Relaxed structures: Mo2ReS5Se

A uniaxial stress strained a sheet of Mo2ReS5Se along a shortest lattice vector. Positive strain is tensile. The atoms and the rest of the lattice relaxed, so that the only stress is the imposed one.

A sheet of Mo2ReS5Se, relaxed in PBEsol (VASP):
9
Lattice="-1.5717 -8.3316 0 3.1435 0 0 0 0 16.2863" pbc="T T F"
Se 1.572 -0.931 6.537
S 1.572 -6.442 6.628
S 0 -3.753 6.623
Re 1.572 -8.193 8.193
Mo 0 -5.541 8.204
Mo 1.572 -2.902 8.184
S 1.572 -0.932 9.629
S 1.572 -6.46 9.775
S 0 -3.729 9.764

A sheet of Mo2ReS5Se, -2% uniaxial strain along a shortest lattice vector, relaxed in PBEsol (VASP):
9
Lattice="-1.5404 -8.3641 0 3.0807 0 0 0 0 16.2863" pbc="T T F"
Se 1.54 -0.938 6.527
S 1.54 -6.468 6.61
S 0 -3.771 6.612
Re 1.54 -8.209 8.193
Mo 0 -5.562 8.204
Mo 1.54 -2.91 8.186
S 1.54 -0.939 9.637
S 1.54 -6.487 9.791
S 0 -3.75 9.777

A sheet of Mo2ReS5Se, -1% uniaxial strain along a shortest lattice vector, relaxed in PBEsol (VASP):
9
Lattice="-1.5561 -8.3468 0 3.1122 0 0 0 0 16.2863" pbc="T T F"
Se 1.556 -0.934 6.532
S 1.556 -6.454 6.618
S 0 -3.762 6.617
Re 1.556 -8.2 8.193
Mo 0 -5.55 8.204
Mo 1.556 -2.906 8.185
S 1.556 -0.935 9.633
S 1.556 -6.472 9.783
S 0 -3.738 9.77

A sheet of Mo2ReS5Se, +1% uniaxial strain along a shortest lattice vector, relaxed in PBEsol (VASP):
9
Lattice="-1.5875 -8.3133 0 3.175 0 0 0 0 16.2863" pbc="T T F"
Se 1.588 -0.927 6.541
S 1.588 -6.427 6.637
S 0 -3.742 6.628
Re 1.588 -8.184 8.193
Mo 0 -5.53 8.205
Mo 1.588 -2.896 8.184
S 1.588 -0.928 9.625
S 1.588 -6.445 9.767
S 0 -3.717 9.758

A sheet of Mo2ReS5Se, +2% uniaxial strain along a shortest lattice vector, relaxed in PBEsol (VASP):
9
Lattice="-1.6032 -8.2928 0 3.2065 0 0 0 0 16.2863" pbc="T T F"
Se 1.603 -0.923 6.544
S 1.603 -6.41 6.646
S 0 -3.73 6.634
Re 1.603 -8.173 8.192
Mo 0 -5.518 8.205
Mo 1.603 -2.888 8.183
S 1.603 -0.924 9.621
S 1.603 -6.43 9.759
S 0 -3.704 9.752

A sheet of Mo2ReS5Se, +2% uniaxial strain along a shortest lattice vector, other dimensions held, relaxed in PBEsol (VASP):
9
Lattice="-1.6032 -8.3315 0 3.2065 0 0 0 0 16.2863" pbc="T T F"
Se 1.603 -0.928 6.55
S 1.603 -6.44 6.649
S 0 -3.749 6.637
Re 1.603 -8.208 8.192
Mo 0 -5.543 8.205
Mo 1.603 -2.903 8.183
S 1.603 -0.928 9.616
S 0 -3.723 9.75
S 1.603 -6.459 9.755
